Relaxed structures: YAgS2

In YAgS2, a fraction x of the Y atoms was replaced by Sc. Every composition used one cell of 8 atoms with 2 of these sites, and the atoms and the lattice relaxed.

YAgS2 (P-421m), relaxed in r2SCAN+rVV10 (VASP):
{"group": "P-42_1m", "cell": {"a": 6.515, "c": 4.068}, "sites": [["Ag", "2a", 0, 0, 0], ["S", "4e", 0.201, 0.701, 0.2689], ["Y", "2c", 0, 0.5, 0.7712]]}

YAgS2 (P-421m), relaxed in HSE12s (our DFT code):
{"group": "P-42_1m", "cell": {"a": 6.561, "c": 4.08}, "sites": [["Ag", "2a", 0, 0, 0], ["S", "4e", 0.1998, 0.6998, 0.2631], ["Y", "2c", 0, 0.5, 0.764]]}

YScAg2S4 (Cmm2), relaxed in PBEsol (our DFT code):
{"group": "Cmm2", "cell": {"a": 8.892, "b": 8.941, "c": 3.964}, "sites": [["Ag", "4c", 0.25, 0.25, 0.0012], ["S", "4d", 0.2101, 0.5, 0.7139], ["S", "4e", 0, 0.1927, 0.2799], ["Sc", "2a", 0, 0, 0.7973], ["Y", "2b", 0, 0.5, 0.2127]]}

YScAg2S4 (Cmm2), relaxed in r2SCAN (our DFT code):
{"group": "Cmm2", "cell": {"a": 9.09, "b": 9.128, "c": 3.966}, "sites": [["Ag", "4c", 0.25, 0.25, 0.0022], ["S", "4d", 0.2083, 0.5, 0.7236], ["S", "4e", 0, 0.1912, 0.2711], ["Sc", "2a", 0, 0, 0.7806], ["Y", "2b", 0, 0.5, 0.2255]]}

YScAg2S4 (Cmm2), relaxed in LDA (VASP):
{"group": "Cmm2", "cell": {"a": 8.784, "b": 8.833, "c": 3.947}, "sites": [["Ag", "4c", 0.25, 0.25, 0.0012], ["S", "4d", 0.2109, 0.5, 0.7106], ["S", "4e", 0, 0.1932, 0.2831], ["Sc", "2a", 0, 0, 0.8016], ["Y", "2b", 0, 0.5, 0.2088]]}

YScAg2S4 (Cmm2), relaxed in r2SCAN+rVV10 (VASP):
{"group": "Cmm2", "cell": {"a": 9.056, "b": 9.086, "c": 3.945}, "sites": [["Ag", "4c", 0.25, 0.25, 0.0023], ["S", "4d", 0.2089, 0.5, 0.7203], ["S", "4e", 0, 0.1922, 0.2748], ["Sc", "2a", 0, 0, 0.7831], ["Y", "2b", 0, 0.5, 0.222]]}

YScAg2S4 (Cmm2), relaxed in HSE12s (our DFT code):
{"group": "Cmm2", "cell": {"a": 9.126, "b": 9.152, "c": 3.948}, "sites": [["Ag", "4c", 0.25, 0.25, 0.0036], ["S", "4d", 0.2073, 0.5, 0.7259], ["S", "4e", 0, 0.1901, 0.269], ["Sc", "2a", 0, 0, 0.7745], ["Y", "2b", 0, 0.5, 0.2286]]}

ScAgS2 (P-421m), relaxed in r2SCAN+rVV10 (VASP):
{"group": "P-42_1m", "cell": {"a": 6.325, "c": 3.821}, "sites": [["Ag", "2a", 0, 0, 0], ["S", "4e", 0.1978, 0.6978, 0.2834], ["Sc", "2c", 0, 0.5, 0.7865]]}

ScAgS2 (P-421m), relaxed in HSE12s (our DFT code):
{"group": "P-42_1m", "cell": {"a": 6.389, "c": 3.809}, "sites": [["Ag", "2a", 0, 0, 0], ["S", "4e", 0.1948, 0.6948, 0.2772], ["Sc", "2c", 0, 0.5, 0.7784]]}
